La4BBrCl4 (C2/m)

The starting structure is a calculated one from the Open Quantum Materials Database.

Method
We optimised the atoms and lattice with plane-wave r2SCAN in our DFT code, keeping the symmetry. We then ran the hybrid HSE06 (our DFT code) on the result. For comparison we relaxed it with PBEsol (our DFT code) and the machine-learned potential PET-MAD-S 1.6.

Computing times, on virtual CPUs of a shared Intel Xeon server
Method | k-points | One run
r2SCAN (our DFT code) | 8×4×8 | 7.5 min on 4 CPUs
PBEsol (our DFT code) | 8×4×8 | 90 s on 4 CPUs
MS-PBEl (VASP) | 8×4×8 | not given
r2SCAN+SOC (our DFT code) | 8×4×8 | 6.3 min on 4 CPUs
sX-LDA (VASP) | 8×4×8 | not given
HSE06 (our DFT code) | 8×4×8 | 4.5 min on 12 CPUs
PET-MAD-S 1.6 | n/a | under 1 s on 1 CPU
One run is the wall time to compute the 10-atom cell from scratch, at fixed geometry with those k-points, plus any analysis of its bands, orbitals and charges, which differs between methods. sX-LDA (VASP) takes its exact exchange from every second k-point along each axis.

The formation energy's elemental references include the Br2 molecule. HSE06 tends to make a metal's bands too wide and its moments too large, so a GGA is often nearer to measurement. The density of states is a broadened average over interpolated bands, and can be 20% or more from the value at the Fermi level itself.

Structure
{"space_group": "C2/m (No. 12)", "abc_angstrom": [18.288, 4.155, 8.571], "angles": [90, 107.52, 90], "sites": [["B", "2a", 0, 0, 0], ["Cl", "4i", 0.3307, 0, 0.137], ["Cl", "4i", 0.3297, 0, 0.6583], ["Br", "2c", 0, 0, 0.5], ["La", "4i", 0.1534, 0, 0.0984], ["La", "4i", 0.5013, 0, 0.2169]]}

Properties
Property | r2SCAN | HSE06 | PBEsol | PET-MAD-S 1.6
Formation energy (eV/atom) | −1.936 | n/a | −1.696 | −1.957
Volume per atom (Å³) | 31.05 | n/a | 29.83 | 30.90
Bulk modulus (GPa) | n/a | n/a | 20 | 23
Density of states at E_F (states/eV per atom) | 0.44 | 0.36 | 0.47 | n/a
Shear modulus (GPa) | n/a | n/a | 10 | 13
Debye temperature from elasticity (K) | n/a | n/a | 163 | 182
Highest phonon at Γ (cm⁻¹) | n/a | n/a | 375 | 386

It has no band gap in r2SCAN, and the states at the Fermi level are mainly La d. It has none in sX-LDA or HSE06 either.

Stability
At 0 K, PBEsol finds no imaginary vibration at the zone centre.